Relaxed structures: NiAg

In NiAg, one Ag atom in 16 was replaced by Zn, In or Pt. All runs used one cell of 32 atoms, in which the atoms and the lattice relaxed.

Zn substituting for Ag in NiAg (R-3m), 1 in 16, spin-polarized, relaxed in PBE (VASP):
{"group": "R-3m", "cell": {"a": 10.933, "c": 13.152}, "sites": [["Ag", "9e", 0, 0.5, 0], ["Ag", "18f", 0, 0.2476, 0], ["Ag", "18h", 0.0836, 0.1671, 0.6667], ["Ni", "3b", 0, 0, 0.5], ["Ni", "9d", 0, 0.5, 0.5], ["Ni", "18g", 0, 0.2506, 0.5], ["Ni", "18h", 0.0803, 0.1606, 0.1642], ["Zn", "3a", 0, 0, 0]]}

In substituting for Ag in NiAg (R-3m), 1 in 16, spin-polarized, relaxed in PBE (VASP):
{"group": "R-3m", "cell": {"a": 11.01, "c": 13.165}, "sites": [["Ag", "9d", 0, 0.5, 0.5], ["Ag", "18g", 0, 0.2522, 0.5], ["Ag", "18h", 0.083, 0.166, 0.1672], ["In", "3b", 0, 0, 0.5], ["Ni", "3a", 0, 0, 0], ["Ni", "9e", 0, 0.5, 0], ["Ni", "18f", 0, 0.2484, 0], ["Ni", "18h", 0.0838, 0.1676, 0.6658]]}

Pt substituting for Ag in NiAg (R-3m), 1 in 16, spin-polarized, relaxed in PBE (VASP):
{"group": "R-3m", "cell": {"a": 10.985, "c": 13.141}, "sites": [["Ag", "9e", 0, 0.5, 0], ["Ag", "18f", 0, 0.2506, 0], ["Ag", "18h", 0.0832, 0.1665, 0.6672], ["Ni", "3b", 0, 0, 0.5], ["Ni", "9d", 0, 0.5, 0.5], ["Ni", "18g", 0, 0.2491, 0.5], ["Ni", "18h", 0.0804, 0.1608, 0.1634], ["Pt", "3a", 0, 0, 0]]}
